Relaxed structures: FeCo2In

Films of FeCo2In with (110) faces were cut to different thicknesses. Each has the bulk's composition, and bare surfaces. The in-plane lattice was held at the bulk's, and all atoms relaxed.

FeCo2In (Fm-3m), spin-polarized, relaxed in PBEsol (GPAW):
{"group": "Fm-3m", "cell": {"a": 5.89}, "sites": [["Co", "8c", 0.25, 0.25, 0.25], ["Fe", "4a", 0, 0, 0], ["In", "4b", 0, 0, 0.5]]}

The (110) surface of FeCo2In (Fm-3m), 4.2 Å film, spin-polarized, relaxed in PBEsol (GPAW):
8
Lattice="4.1645 0 0 0 5.8895 0 0 0 15.0798" pbc="T T F"
In 2.082 0 6.053
Co 0 1.618 6.709
Fe 2.082 2.945 6.693
Co 0 4.271 6.709
Fe 0 0 8.386
Co 2.082 1.326 8.371
Co 2.082 4.563 8.371
In 0 2.945 9.027

The (110) surface of FeCo2In (Fm-3m), 6.2 Å film, spin-polarized, relaxed in PBEsol (GPAW):
12
Lattice="4.1645 0 0 0 5.8895 0 0 0 17.1596" pbc="T T F"
In 2.082 0 6.132
Co 0 1.444 6.604
Co 0 4.446 6.604
Fe 2.082 2.945 6.694
Fe 0 0 8.58
Co 2.082 1.352 8.58
In 0 2.945 8.58
Co 2.082 4.538 8.58
Fe 2.082 2.945 10.465
Co 0 1.444 10.556
Co 0 4.446 10.556
In 2.082 0 11.028

The (110) surface of FeCo2In (Fm-3m), 8.3 Å film, spin-polarized, relaxed in PBEsol (GPAW):
16
Lattice="4.1645 0 0 0 5.8895 0 0 0 19.2395" pbc="T T F"
In 2.082 0 6.081
Fe 2.082 2.945 6.593
Co 0 1.484 6.652
Co 0 4.405 6.652
Co 2.082 1.422 8.401
Co 2.082 4.468 8.401
Fe 0 0 8.552
In 0 2.945 8.727
In 2.082 0 10.513
Fe 2.082 2.945 10.687
Co 0 1.523 10.838
Co 0 4.366 10.838
Fe 0 0 12.647
Co 2.082 1.461 12.587
Co 2.082 4.429 12.587
In 0 2.945 13.158
